Relaxed structures: MoSSe

In MoSSe, every Mo atom was replaced by Zr or Ta. Each began in the structure of MoSSe, and the atoms and the lattice relaxed within its symmetry.

TaSSe (P-6m2), held on the lattice of MoSSe, relaxed in PBE+D3(BJ) (GPAW):
{"group": "P-6m2", "cell": {"a": 3.21, "c": 12.394}, "sites": [["S", "2i", "2/3", "1/3", 0.3711], ["Se", "2h", "1/3", "2/3", 0.1426], ["Ta", "1d", "1/3", "2/3", 0.5], ["Ta", "1e", "2/3", "1/3", 0]]}
